Relaxed structures: FeMnCo2Ni8

In FeMnCo2Ni8, every Ni atom was replaced by Pd or Pt. Each began in the structure of FeMnCo2Ni8, and the atoms and the lattice relaxed within its symmetry.

FeMnCo2Pd8 (P-31m), spin-polarized, relaxed in PBEsol:
{"group": "P-31m", "cell": {"a": 4.684, "c": 8.659}, "sites": [["Co", "2d", "1/3", "2/3", 0.5], ["Fe", "1a", 0, 0, 0], ["Mn", "1b", 0, 0, 0.5], ["Pd", "2c", "1/3", "2/3", 0], ["Pd", "6k", 0, 0.335, 0.2596]]}

FeMnCo2Pt8 (P-31m), spin-polarized, relaxed in PBEsol:
{"group": "P-31m", "cell": {"a": 4.712, "c": 8.755}, "sites": [["Co", "2d", "1/3", "2/3", 0.5], ["Fe", "1a", 0, 0, 0], ["Mn", "1b", 0, 0, 0.5], ["Pt", "2c", "1/3", "2/3", 0], ["Pt", "6k", 0, 0.335, 0.2617]]}

FeMnCo2Pt8 (P-31m), spin-polarized, relaxed in r2SCAN+rVV10:
{"group": "P-31m", "cell": {"a": 4.732, "c": 8.82}, "sites": [["Co", "2d", "1/3", "2/3", 0.5], ["Fe", "1a", 0, 0, 0], ["Mn", "1b", 0, 0, 0.5], ["Pt", "2c", "1/3", "2/3", 0], ["Pt", "6k", 0, 0.3362, 0.2612]]}

FeMnCo2Pt8 (P-31m), held on the lattice of FeMnCo2Ni8, spin-polarized, relaxed in r2SCAN:
{"group": "P-31m", "cell": {"a": 4.316, "c": 8.098}, "sites": [["Co", "2d", "1/3", "2/3", 0.5], ["Fe", "1a", 0, 0, 0], ["Mn", "1b", 0, 0, 0.5], ["Pt", "2c", "1/3", "2/3", 0], ["Pt", "6k", 0, 0.333, 0.262]]}

FeMnCo2Pt8 (P-31m), held on the lattice of FeMnCo2Ni8, spin-polarized, relaxed in PBEsol:
{"group": "P-31m", "cell": {"a": 4.27, "c": 8.035}, "sites": [["Co", "2d", "1/3", "2/3", 0.5], ["Fe", "1a", 0, 0, 0], ["Mn", "1b", 0, 0, 0.5], ["Pt", "2c", "1/3", "2/3", 0], ["Pt", "6k", 0, 0.3317, 0.263]]}
